Crystal record: PtAgZn6 (P-6m2)

The starting structure is a calculated one from the Alexandria database (agm003763458).

PBEsol: plane-wave DFT (our DFT code), gave the structure
HSE06: hybrid DFT (our DFT code), relaxed for itself
HSE12s+SOC: hybrid DFT (our DFT code), relaxed for itself
PET-OMAD-S: machine-learned potential, relaxed for itself

Computing times, on virtual CPUs of a shared AMD EPYC server
Method | k-points | One run
PBEsol (our DFT code) | 8×8×9 | 34 s on 1 CPU
r2SCAN (VASP) | 8×8×9 | not given
MS0 (VASP) | 8×8×9 | not given
HSE06 (our DFT code) | 7×7×7 | 49 s on 6 CPUs
HSE12s+SOC (our DFT code) | 7×7×7 | 2.5 min on 16 CPUs
PET-OMAD-S | n/a | under 1 s on 1 CPU
One run is the wall time to compute the 8-atom cell from scratch, at fixed geometry with those k-points, plus any analysis of its bands, orbitals and charges, which differs between methods.

PBEsol: This metal's shear constants change too much with the k-mesh or smearing to give. HSE06 tends to make a metal's bands too wide and its moments too large, so a GGA is often nearer to measurement. HSE12s+SOC tends to make a metal's bands too wide and its moments too large, so a GGA is often nearer to measurement. HSE12s is a refit of the screened hybrid HSE06, with more exact exchange of half the range. The density of states is a broadened average over interpolated bands, and can be 20% or more from the value at the Fermi level itself.

Formation energy (eV/atom): PBEsol gives −0.197, HSE06 gives −0.245, PET-OMAD-S gives −0.233
Volume per atom (Å³): PBEsol gives 14.10, HSE06 gives 14.79, HSE12s+SOC gives 14.88, PET-OMAD-S gives 14.04
Bulk modulus (GPa): PBEsol gives 129, PET-OMAD-S gives 127
Density of states at E_F (states/eV per atom): PBEsol gives 0.29, HSE06 gives 0.23, HSE12s+SOC gives 0.24
Highest phonon at Γ (cm⁻¹): PBEsol gives 210, PET-OMAD-S gives 214

It has no band gap in PBEsol. It has none in HSE06 or HSE12s+SOC either.

At 0 K, PBEsol finds no imaginary vibration at the zone centre.

The crystal is hexagonal (P-6m2). Its primitive cell in JSON:
{"lattice_angstrom": [[5.4383, 0.0, 0.0], [-2.7192, 4.7097, 0.0], [0.0, 0.0, 4.4048]], "species": ["Zn", "Zn", "Zn", "Zn", "Zn", "Zn", "Ag", "Pt"], "fractional": [[0.5011, 0.4989, 0.0], [0.9978, 0.4989, 0.0], [0.5011, 0.0022, 0.0], [0.8335, 0.1665, 0.5], [0.3329, 0.1665, 0.5], [0.8335, 0.6671, 0.5], [0.3333, 0.6667, 0.5], [0.0, 0.0, 0.0]]}